In4AlBP4As2 (P1)

In4AlBP4As2 was built from In2GaP2As (Cm; itself made from InP by substitution) by replacing Ga by B, then replacing 50% of the B by Al in an ordered pattern.

We optimised the atoms and lattice with plane-wave HSE06 in VASP. For comparison we relaxed it with r2SCAN (VASP).

Computing times, on virtual CPUs of a shared Intel Xeon server
Method | k-points | One run
HSE06 (VASP) | 3×3×3 | 19 min on 16 CPUs
r2SCAN (VASP) | 6×6×5 | 2.9 min on 16 CPUs
r2SCAN-L (VASP) | 6×6×5 | 5.1 min on 8 CPUs
HSE12s (VASP) | 3×3×3 | 13 min on 16 CPUs
One run is the wall time to compute the 12-atom cell from scratch, at fixed geometry with those k-points, plus any analysis of its bands, orbitals and charges, which differs between methods. Semilocal runs correct the energies, forces and stresses of HSE06 (VASP) for a coarse k-mesh, and a single run's time leaves them out.

The formation energy's elemental references include orthorhombic P. The HSE06 k-mesh is coarse, which can put its gap about 0.05 eV off.

Band gap (eV): HSE06 gives 1.19, r2SCAN gives 0.80
Formation energy (eV/atom): HSE06 gives −0.271, r2SCAN gives −0.302
Volume per atom (Å³): HSE06 gives 22.58, r2SCAN gives 22.67

In HSE06 the gap is direct in this ordered cell; the valence edge is mainly As p and P p; the conduction edge is mainly In s and P s. PBEsol in the program VASP disagrees on the band gap, giving 0.43 eV. Local-orbital LDA in the program SIESTA disagrees on the band gap, giving 0.46 eV.

At 0 K, the machine-learned potential PET-OMat-S finds no imaginary vibration in a supercell of 48 atoms. Its HSE06 energy of mixing from In2BP2As and In2AlP2As in the Cm structure is +3 meV/atom.

data_In4AlBP4As2
_symmetry_space_group_name_H-M 'P1'
_symmetry_Int_Tables_number 1
_cell_length_a 6.92
_cell_length_b 6.925
_cell_length_c 6.925
_cell_angle_alpha 80.41
_cell_angle_beta 60.3
_cell_angle_gamma 70.03
loop_
_atom_site_label
_atom_site_fract_x
_atom_site_fract_y
_atom_site_fract_z
P1 0.6213 0.1821 0.0035
P2 0.1773 0.6203 0.0026
P3 0.4684 0.6081 0.2776
P4 0.9518 0.1132 0.3243
Al1 0.9928 0.9978 0.008
B1 0.4947 0.5007 0.011
As1 0.7478 0.609 0.7206
As2 0.2755 0.1106 0.674
In1 0.3451 0.9976 0.3013
In2 0.8391 0.4987 0.3235
In3 0.1765 0.5048 0.6657
In4 0.6598 0.0071 0.6879